Relaxed structures: YbSi3

One point defect at a time was put into YbSi3: Yb vacancy (12-fold site); H interstitial; B interstitial. The perfect cell has 64 atoms. Its lattice was held, and the atoms relaxed.

YbSi3 (I4/mmm), relaxed in r2SCAN:
{"group": "I4/mmm", "cell": {"a": 7.143, "c": 10.67}, "sites": [["Si", "8i", 0, 0.3285, 0], ["Si", "16m", 0.1862, 0.1862, 0.3865], ["Yb", "4d", 0, 0.5, 0.25], ["Yb", "4e", 0, 0, 0.1711]]}

YbSi3 (I4/mmm), relaxed in PBEsol:
{"group": "I4/mmm", "cell": {"a": 7.079, "c": 10.479}, "sites": [["Si", "8i", 0, 0.3256, 0], ["Si", "16m", 0.1858, 0.1858, 0.3821], ["Yb", "4d", 0, 0.5, 0.25], ["Yb", "4e", 0, 0, 0.1688]]}

YbSi3 (I4/mmm), relaxed in r2SCAN+D3(BJ):
{"group": "I4/mmm", "cell": {"a": 7.085, "c": 10.574}, "sites": [["Si", "8i", 0, 0.3271, 0], ["Si", "16m", 0.1862, 0.1862, 0.3853], ["Yb", "4d", 0, 0.5, 0.25], ["Yb", "4e", 0, 0, 0.1706]]}

A neutral Yb vacancy (12-fold site) in YbSi3 (I4/mmm), 64-atom cell, relaxed in r2SCAN:
{"group": "I-42m", "cell": {"a": 10.101, "c": 21.34}, "sites": [["Si", "8i", 0.0842, 0.0842, 0.3779], ["Si", "8i", 0.0861, 0.0861, 0.8756], ["Si", "16j", 0.0606, 0.2434, 0.566], ["Si", "16j", 0.0635, 0.2511, 0.1818], ["Si", "16j", 0.0638, 0.2502, 0.0681], ["Si", "16j", 0.0646, 0.2503, 0.6807], ["Si", "16j", 0.0848, 0.4136, 0.3752], ["Yb", "2a", 0, 0, 0], ["Yb", "4c", 0, 0.5, 0], ["Yb", "4d", 0, 0.5, 0.25], ["Yb", "4e", 0, 0, 0.2504], ["Yb", "8i", 0.2483, 0.2483, 0.4609], ["Yb", "8i", 0.2491, 0.2491, 0.2895]]}

A neutral Yb vacancy (12-fold site) in YbSi3 (I4/mmm), 64-atom cell, relaxed in PBEsol:
{"group": "I-42m", "cell": {"a": 10.011, "c": 20.959}, "sites": [["Si", "8i", 0.0856, 0.0856, 0.3777], ["Si", "8i", 0.0873, 0.0873, 0.8754], ["Si", "16j", 0.0604, 0.2429, 0.5632], ["Si", "16j", 0.0636, 0.2508, 0.1838], ["Si", "16j", 0.0648, 0.25, 0.6826], ["Si", "16j", 0.0651, 0.2509, 0.0661], ["Si", "16j", 0.086, 0.412, 0.3752], ["Yb", "2a", 0, 0, 0], ["Yb", "4c", 0, 0.5, 0], ["Yb", "4d", 0, 0.5, 0.25], ["Yb", "4e", 0, 0, 0.2506], ["Yb", "8i", 0.2493, 0.2493, 0.2905], ["Yb", "8i", 0.2495, 0.2495, 0.4595]]}

A neutral Yb vacancy (12-fold site) in YbSi3 (I4/mmm), 64-atom cell, relaxed in r2SCAN+D3(BJ):
{"group": "I-42m", "cell": {"a": 10.019, "c": 21.148}, "sites": [["Si", "8i", 0.0848, 0.0848, 0.3779], ["Si", "8i", 0.0866, 0.0866, 0.8755], ["Si", "16j", 0.0601, 0.243, 0.565], ["Si", "16j", 0.0634, 0.251, 0.1822], ["Si", "16j", 0.064, 0.2504, 0.0675], ["Si", "16j", 0.0646, 0.2501, 0.681], ["Si", "16j", 0.0853, 0.4128, 0.3753], ["Yb", "2a", 0, 0, 0], ["Yb", "4c", 0, 0.5, 0], ["Yb", "4d", 0, 0.5, 0.25], ["Yb", "4e", 0, 0, 0.2505], ["Yb", "8i", 0.2489, 0.2489, 0.4606], ["Yb", "8i", 0.2492, 0.2492, 0.2897]]}

A neutral H interstitial in YbSi3 (I4/mmm), 64-atom cell, relaxed in r2SCAN:
{"group": "Imm2", "cell": {"a": 10.101, "b": 21.34, "c": 10.101}, "sites": [["H", "2b", 0, 0.5, 0.6221], ["Si", "4c", 0.164, 0, 0.8337], ["Si", "4c", 0.1644, 0.5, 0.1635], ["Si", "4c", 0.1647, 0, 0.1635], ["Si", "4c", 0.1656, 0.5, 0.8373], ["Si", "4d", 0, 0.0563, 0.3151], ["Si", "4d", 0, 0.0568, 0.6843], ["Si", "4d", 0, 0.1939, 0.8119], ["Si", "4d", 0, 0.194, 0.1826], ["Si", "4d", 0, 0.307, 0.1835], ["Si", "4d", 0, 0.3083, 0.8102], ["Si", "4d", 0, 0.4321, 0.6981], ["Si", "4d", 0, 0.4433, 0.3137], ["Si", "8e", 0.1641, 0.25, 0.3331], ["Si", "8e", 0.1643, 0.2503, 0.6615], ["Si", "8e", 0.1861, 0.1935, 0.997], ["Si", "8e", 0.1864, 0.3069, 0.9975], ["Si", "8e", 0.1864, 0.0568, 0.4991], ["Si", "8e", 0.1899, 0.4427, 0.498], ["Yb", "4d", 0, 0.0857, 0.9982], ["Yb", "4d", 0, 0.1646, 0.4984], ["Yb", "4d", 0, 0.335, 0.4963], ["Yb", "4d", 0, 0.4149, 0.9991], ["Yb", "8e", 0.2468, 0.125, 0.248], ["Yb", "8e", 0.2495, 0.1252, 0.7476]]}

A neutral H interstitial in YbSi3 (I4/mmm), 64-atom cell, relaxed in PBEsol:
{"group": "Imm2", "cell": {"a": 10.011, "b": 20.959, "c": 10.011}, "sites": [["H", "2b", 0, 0.5, 0.6128], ["Si", "4c", 0.1627, 0.5, 0.1621], ["Si", "4c", 0.1629, 0, 0.8357], ["Si", "4c", 0.1631, 0, 0.1616], ["Si", "4c", 0.1634, 0.5, 0.8375], ["Si", "4d", 0, 0.0584, 0.3151], ["Si", "4d", 0, 0.0589, 0.6843], ["Si", "4d", 0, 0.1911, 0.8123], ["Si", "4d", 0, 0.1918, 0.1824], ["Si", "4d", 0, 0.3091, 0.1836], ["Si", "4d", 0, 0.3098, 0.8115], ["Si", "4d", 0, 0.4308, 0.6969], ["Si", "4d", 0, 0.4412, 0.3143], ["Si", "8e", 0.1627, 0.25, 0.3349], ["Si", "8e", 0.1629, 0.2501, 0.6604], ["Si", "8e", 0.186, 0.309, 0.9979], ["Si", "8e", 0.1862, 0.1911, 0.9975], ["Si", "8e", 0.1864, 0.0589, 0.4989], ["Si", "8e", 0.1884, 0.4404, 0.4984], ["Yb", "4d", 0, 0.0845, 0.9983], ["Yb", "4d", 0, 0.1655, 0.4985], ["Yb", "4d", 0, 0.3338, 0.497], ["Yb", "4d", 0, 0.4159, 0.9985], ["Yb", "8e", 0.2474, 0.125, 0.2482], ["Yb", "8e", 0.2498, 0.1251, 0.7477]]}

A neutral H interstitial in YbSi3 (I4/mmm), 64-atom cell, relaxed in r2SCAN+D3(BJ):
{"group": "Imm2", "cell": {"a": 10.019, "b": 21.148, "c": 10.019}, "sites": [["H", "2b", 0, 0.5, 0.6205], ["Si", "4c", 0.1634, 0, 0.8346], ["Si", "4c", 0.1636, 0.5, 0.1628], ["Si", "4c", 0.164, 0, 0.1626], ["Si", "4c", 0.1648, 0.5, 0.8376], ["Si", "4d", 0, 0.0569, 0.3149], ["Si", "4d", 0, 0.0573, 0.6844], ["Si", "4d", 0, 0.1931, 0.8119], ["Si", "4d", 0, 0.1934, 0.1826], ["Si", "4d", 0, 0.3076, 0.1837], ["Si", "4d", 0, 0.3087, 0.8103], ["Si", "4d", 0, 0.4316, 0.6977], ["Si", "4d", 0, 0.4427, 0.3138], ["Si", "8e", 0.1634, 0.25, 0.3339], ["Si", "8e", 0.1637, 0.2502, 0.6609], ["Si", "8e", 0.1863, 0.1929, 0.9972], ["Si", "8e", 0.1864, 0.3075, 0.9976], ["Si", "8e", 0.1866, 0.0574, 0.499], ["Si", "8e", 0.1895, 0.4421, 0.4982], ["Yb", "4d", 0, 0.0854, 0.9982], ["Yb", "4d", 0, 0.1647, 0.4985], ["Yb", "4d", 0, 0.3348, 0.4964], ["Yb", "4d", 0, 0.4151, 0.9988], ["Yb", "8e", 0.2469, 0.125, 0.248], ["Yb", "8e", 0.2496, 0.1252, 0.7477]]}

A neutral B interstitial in YbSi3 (I4/mmm), 64-atom cell, relaxed in r2SCAN:
{"group": "C2/m", "cell": {"a": 23.61, "b": 10.101, "c": 10.101, "beta": 115.33}, "sites": [["B", "2a", 0, 0, 0], ["Si", "4i", 0.0674, 0, 0.6243], ["Si", "4i", 0.0686, 0.5, 0.5034], ["Si", "4i", 0.0691, 0.5, 0.1323], ["Si", "4i", 0.0748, 0, 0.9763], ["Si", "4i", 0.1812, 0, 0.7457], ["Si", "4i", 0.1821, 0.5, 0.6166], ["Si", "4i", 0.1827, 0.5, 0.2451], ["Si", "4i", 0.184, 0, 0.1297], ["Si", "8j", 0.0684, 0.3153, 0.3188], ["Si", "8j", 0.0698, 0.1892, 0.8134], ["Si", "8j", 0.1253, 0.1648, 0.5381], ["Si", "8j", 0.1257, 0.3351, 0.0399], ["Si", "8j", 0.126, 0.3366, 0.7105], ["Si", "8j", 0.1268, 0.1668, 0.2164], ["Si", "8j", 0.1825, 0.3136, 0.4306], ["Si", "8j", 0.1832, 0.1885, 0.9322], ["Yb", "4g", 0, 0.2501, 0], ["Yb", "4h", 0, 0.251, 0.5], ["Yb", "4i", 0.0394, 0, 0.2907], ["Yb", "4i", 0.04, 0.5, 0.7903], ["Yb", "4i", 0.2105, 0, 0.4608], ["Yb", "4i", 0.211, 0.5, 0.9604], ["Yb", "8j", 0.2498, 0.2495, 0.7491]]}

A neutral B interstitial in YbSi3 (I4/mmm), 64-atom cell, relaxed in PBEsol:
{"group": "C2/m", "cell": {"a": 23.227, "b": 10.011, "c": 10.011, "beta": 115.53}, "sites": [["B", "2a", 0, 0, 0], ["Si", "4i", 0.0646, 0, 0.6215], ["Si", "4i", 0.0663, 0.5, 0.5011], ["Si", "4i", 0.0666, 0.5, 0.1296], ["Si", "4i", 0.0761, 0, 0.9743], ["Si", "4i", 0.1829, 0, 0.7485], ["Si", "4i", 0.184, 0.5, 0.6171], ["Si", "4i", 0.1845, 0.5, 0.2474], ["Si", "4i", 0.188, 0, 0.1322], ["Si", "8j", 0.066, 0.3149, 0.3156], ["Si", "8j", 0.0673, 0.1909, 0.8101], ["Si", "8j", 0.1251, 0.1632, 0.5362], ["Si", "8j", 0.1255, 0.3362, 0.0384], ["Si", "8j", 0.126, 0.3382, 0.7116], ["Si", "8j", 0.1261, 0.1634, 0.216], ["Si", "8j", 0.1844, 0.3137, 0.4325], ["Si", "8j", 0.1855, 0.1882, 0.9349], ["Yb", "4g", 0, 0.2488, 0], ["Yb", "4h", 0, 0.2515, 0.5], ["Yb", "4i", 0.0398, 0, 0.2908], ["Yb", "4i", 0.0409, 0.5, 0.7912], ["Yb", "4i", 0.2094, 0, 0.4595], ["Yb", "4i", 0.2097, 0.5, 0.9595], ["Yb", "8j", 0.2497, 0.2493, 0.7485]]}

A neutral B interstitial in YbSi3 (I4/mmm), 64-atom cell, relaxed in r2SCAN+D3(BJ):
{"group": "C2/m", "cell": {"a": 23.402, "b": 10.019, "c": 10.019, "beta": 115.35}, "sites": [["B", "2a", 0, 0, 0], ["Si", "4i", 0.0667, 0, 0.6236], ["Si", "4i", 0.0679, 0.5, 0.5029], ["Si", "4i", 0.0685, 0.5, 0.1315], ["Si", "4i", 0.0753, 0, 0.9762], ["Si", "4i", 0.1817, 0, 0.7463], ["Si", "4i", 0.1826, 0.5, 0.6167], ["Si", "4i", 0.1833, 0.5, 0.2456], ["Si", "4i", 0.1853, 0, 0.1305], ["Si", "8j", 0.0677, 0.3151, 0.3178], ["Si", "8j", 0.0691, 0.1898, 0.8125], ["Si", "8j", 0.1252, 0.1642, 0.5373], ["Si", "8j", 0.1257, 0.3357, 0.0392], ["Si", "8j", 0.126, 0.3373, 0.7111], ["Si", "8j", 0.1266, 0.1655, 0.2164], ["Si", "8j", 0.183, 0.3135, 0.4312], ["Si", "8j", 0.1839, 0.1885, 0.933], ["Yb", "4g", 0, 0.2499, 0], ["Yb", "4h", 0, 0.2511, 0.5], ["Yb", "4i", 0.0394, 0, 0.2908], ["Yb", "4i", 0.0402, 0.5, 0.7905], ["Yb", "4i", 0.2103, 0, 0.4606], ["Yb", "4i", 0.2107, 0.5, 0.9603], ["Yb", "8j", 0.2497, 0.2494, 0.7488]]}
